Relaxed structures: Ge4Si3C

Biaxial strain was applied to Ge4Si3C in the (11-20) plane. Positive strain is tensile. Indices refer to the conventional cell of the ordered crystal (R3m). The atoms and the rest of the lattice relaxed, so that the only stress is the imposed one.

Ge4Si3C (R3m), relaxed in r2SCAN (VASP):
{"group": "R3m", "cell": {"a": 3.773, "c": 36.954}, "sites": [["C", "3a", 0, 0, 0.0593], ["Ge", "3a", 0, 0, 0.3175], ["Ge", "3a", 0, 0, 0.563], ["Ge", "3a", 0, 0, 0.7422], ["Ge", "3a", 0, 0, 0.8085], ["Si", "3a", 0, 0, 0.0082], ["Si", "3a", 0, 0, 0.2531], ["Si", "3a", 0, 0, 0.4983]]}

Ge4Si3C (R3m), relaxed in PBEsol (VASP):
{"group": "R3m", "cell": {"a": 3.762, "c": 36.977}, "sites": [["C", "3a", 0, 0, 0.9404], ["Ge", "3a", 0, 0, 0.1918], ["Ge", "3a", 0, 0, 0.2581], ["Ge", "3a", 0, 0, 0.4372], ["Ge", "3a", 0, 0, 0.6825], ["Si", "3a", 0, 0, 0.5018], ["Si", "3a", 0, 0, 0.7468], ["Si", "3a", 0, 0, 0.9915]]}

Ge4Si3C (R3m), -3% biaxial strain in the (11-20) plane, relaxed in r2SCAN (VASP):
{"group": "Cm", "cell": {"a": 6.338, "b": 3.839, "c": 12.134, "beta": 100.03}, "sites": [["C", "2a", 0.4422, 0.5, 0.8203], ["Ge", "2a", 0.1763, 0.5, 0.0472], ["Ge", "2a", 0.1897, 0, 0.5738], ["Ge", "2a", 0.257, 0, 0.7736], ["Ge", "2a", 0.4352, 0, 0.3107], ["Si", "2a", 0.0061, 0.5, 0.5062], ["Si", "2a", 0.2515, 0.5, 0.2419], ["Si", "2a", 0.4921, 0.5, 0.9763]]}

Ge4Si3C (R3m), -3% biaxial strain in the (11-20) plane, relaxed in PBEsol (VASP):
{"group": "Cm", "cell": {"a": 6.321, "b": 3.837, "c": 12.14, "beta": 99.99}, "sites": [["C", "2a", 0.4416, 0.5, 0.8194], ["Ge", "2a", 0.1741, 0.5, 0.047], ["Ge", "2a", 0.1904, 0, 0.5747], ["Ge", "2a", 0.2583, 0, 0.7746], ["Ge", "2a", 0.4355, 0, 0.3111], ["Si", "2a", 0.0072, 0.5, 0.5064], ["Si", "2a", 0.2523, 0.5, 0.2415], ["Si", "2a", 0.4905, 0.5, 0.9754]]}

Ge4Si3C (R3m), -1.5% biaxial strain in the (11-20) plane, relaxed in r2SCAN (VASP):
{"group": "Cm", "cell": {"a": 6.436, "b": 3.804, "c": 12.322, "beta": 100.03}, "sites": [["C", "2a", 0.4414, 0.5, 0.8213], ["Ge", "2a", 0.1799, 0.5, 0.0474], ["Ge", "2a", 0.1907, 0, 0.5741], ["Ge", "2a", 0.2568, 0, 0.7734], ["Ge", "2a", 0.436, 0, 0.3109], ["Si", "2a", 0.0038, 0.5, 0.5057], ["Si", "2a", 0.249, 0.5, 0.2413], ["Si", "2a", 0.4924, 0.5, 0.9759]]}

Ge4Si3C (R3m), -1.5% biaxial strain in the (11-20) plane, relaxed in PBEsol (VASP):
{"group": "Cm", "cell": {"a": 6.419, "b": 3.797, "c": 12.328, "beta": 99.99}, "sites": [["C", "2a", 0.4413, 0.5, 0.8203], ["Ge", "2a", 0.1792, 0.5, 0.0473], ["Ge", "2a", 0.1909, 0, 0.5751], ["Ge", "2a", 0.2577, 0, 0.7743], ["Ge", "2a", 0.4362, 0, 0.3114], ["Si", "2a", 0.004, 0.5, 0.5058], ["Si", "2a", 0.2491, 0.5, 0.2409], ["Si", "2a", 0.4916, 0.5, 0.9749]]}

Ge4Si3C (R3m), +1.5% biaxial strain in the (11-20) plane, relaxed in r2SCAN (VASP):
{"group": "Cm", "cell": {"a": 6.632, "b": 3.744, "c": 12.697, "beta": 100.03}, "sites": [["C", "2a", 0.0606, 0, 0.1768], ["Ge", "2a", 0.0621, 0.5, 0.689], ["Ge", "2a", 0.2408, 0.5, 0.2266], ["Ge", "2a", 0.3071, 0.5, 0.4255], ["Ge", "2a", 0.316, 0, 0.9524], ["Si", "2a", 0.0094, 0, 0.0248], ["Si", "2a", 0.2548, 0, 0.7597], ["Si", "2a", 0.4992, 0, 0.4952]]}

Ge4Si3C (R3m), +1.5% biaxial strain in the (11-20) plane, relaxed in PBEsol (VASP):
{"group": "Cm", "cell": {"a": 6.614, "b": 3.733, "c": 12.703, "beta": 99.99}, "sites": [["C", "2a", 0.0608, 0, 0.1777], ["Ge", "2a", 0.062, 0.5, 0.6884], ["Ge", "2a", 0.2407, 0.5, 0.2257], ["Ge", "2a", 0.307, 0.5, 0.4245], ["Ge", "2a", 0.3155, 0, 0.9524], ["Si", "2a", 0.0093, 0, 0.0259], ["Si", "2a", 0.2552, 0, 0.7602], ["Si", "2a", 0.4996, 0, 0.4952]]}

Ge4Si3C (R3m), +3% biaxial strain in the (11-20) plane, relaxed in r2SCAN (VASP):
{"group": "Cm", "cell": {"a": 6.73, "b": 3.721, "c": 12.885, "beta": 100.03}, "sites": [["C", "2a", 0.0627, 0, 0.1757], ["Ge", "2a", 0.0615, 0.5, 0.6891], ["Ge", "2a", 0.2387, 0.5, 0.2264], ["Ge", "2a", 0.3054, 0.5, 0.4256], ["Ge", "2a", 0.3152, 0, 0.9524], ["Si", "2a", 0.0108, 0, 0.0251], ["Si", "2a", 0.2563, 0, 0.7601], ["Si", "2a", 0.4994, 0, 0.4956]]}

Ge4Si3C (R3m), +3% biaxial strain in the (11-20) plane, relaxed in PBEsol (VASP):
{"group": "Cm", "cell": {"a": 6.712, "b": 3.705, "c": 12.891, "beta": 99.99}, "sites": [["C", "2a", 0.0626, 0, 0.1766], ["Ge", "2a", 0.0611, 0.5, 0.6885], ["Ge", "2a", 0.2389, 0.5, 0.2255], ["Ge", "2a", 0.3054, 0.5, 0.4245], ["Ge", "2a", 0.3144, 0, 0.9524], ["Si", "2a", 0.0002, 0.5, 0.4956], ["Si", "2a", 0.0107, 0, 0.0262], ["Si", "2a", 0.2567, 0, 0.7606]]}

Ge4Si3C (R3m), +3% biaxial strain in the (11-20) plane, other dimensions held, relaxed in r2SCAN (VASP):
{"group": "Cm", "cell": {"a": 6.73, "b": 3.773, "c": 12.885, "beta": 100.03}, "sites": [["C", "2a", 0.0616, 0, 0.1755], ["Ge", "2a", 0.062, 0.5, 0.6894], ["Ge", "2a", 0.2397, 0.5, 0.2263], ["Ge", "2a", 0.3063, 0.5, 0.426], ["Ge", "2a", 0.3163, 0, 0.9526], ["Si", "2a", 0.0102, 0, 0.0249], ["Si", "2a", 0.2551, 0, 0.7598], ["Si", "2a", 0.4988, 0, 0.4954]]}

Ge4Si3C (R3m), +3% biaxial strain in the (11-20) plane, other dimensions held, relaxed in PBEsol (VASP):
{"group": "Cm", "cell": {"a": 6.712, "b": 3.762, "c": 12.891, "beta": 99.99}, "sites": [["C", "2a", 0.0614, 0, 0.1764], ["Ge", "2a", 0.0619, 0.5, 0.6889], ["Ge", "2a", 0.2396, 0.5, 0.2255], ["Ge", "2a", 0.3064, 0.5, 0.4251], ["Ge", "2a", 0.3158, 0, 0.9526], ["Si", "2a", 0.0101, 0, 0.0259], ["Si", "2a", 0.2555, 0, 0.7603], ["Si", "2a", 0.4993, 0, 0.4953]]}
